Cubic ZrPt3B from first principles

This crystal was modelled from ZrRh3B (Pm-3m) by replacing Rh by Pt.

How was it computed?
Our DFT code relaxed the cell in r2SCAN, with our DFT code's soft PAW datasets, plane waves to 500 eV, Gaussian smearing of 0.1 eV. That geometry also served for RPA@r2SCAN (VASP). A copy was also relaxed with the hybrid HSE06 (our DFT code) and the machine-learned potential MACE-MPA-0.

Computing times, on virtual CPUs of a shared AMD EPYC server
Method | k-points | One run
r2SCAN (our DFT code) | 8×8×8 | 24 s on 1 CPU
r2SCAN (GPAW) | 8×8×8 | not given
rSCAN (GPAW) | 8×8×8 | not given
HSE06 (our DFT code) | 8×8×8 | 30 s on 4 CPUs
RPA@r2SCAN (VASP) | n/a | not given
MACE-MPA-0 | n/a | under 1 s on 1 CPU
One run is the wall time to compute the 5-atom cell from scratch, at fixed geometry with those k-points, plus any analysis of its bands, orbitals and charges, which differs between methods. The RPA's time for a cell covers about twenty starts of its program, on the primitive cell and several k-meshes, which count as one run.

A machine-learned potential finds that this structure, once disturbed, distorts and gains at least 215 meV per atom. The RPA's numerical error is about 5 meV per atom in a crystal with a clear gap and 15 in one without, or at times three times that, so it doesn't resolve smaller differences. HSE06 tends to make a metal's bands too wide and its moments too large, so a GGA is often nearer to measurement. The density of states is a broadened average over interpolated bands, and can be 20% or more from the value at the Fermi level itself.

Where are the atoms?
The crystal is cubic (Pm-3m). Its primitive cell in extended XYZ format, in Å:
5
Lattice="4.2548 0 0 0 4.2548 0 0 0 4.2548" pbc="T T T"
B 2.127 2.127 2.127
Zr 0 0 0
Pt 0 2.127 2.127
Pt 2.127 0 2.127
Pt 2.127 2.127 0

What does the calculation predict?
Property | r2SCAN | HSE06 | RPA@r2SCAN | MACE-MPA-0
Formation energy (eV/atom) | −0.483 | −0.565 | −0.442 | −0.472
Volume per atom (Å³) | 15.41 | 15.29 | n/a | 15.80
Density of states at E_F (states/eV per atom) | 0.83 | 0.61 | n/a | n/a
Highest phonon at Γ (cm⁻¹) | 463 | 478 | n/a | 488

It has no band gap in r2SCAN, and the states at the Fermi level are mainly Pt d and Zr d. It has none in HSE06 either.

What is known of its stability?
At 0 K, r2SCAN finds it unstable, with imaginary vibration at the zone centre (down to 121i cm⁻¹).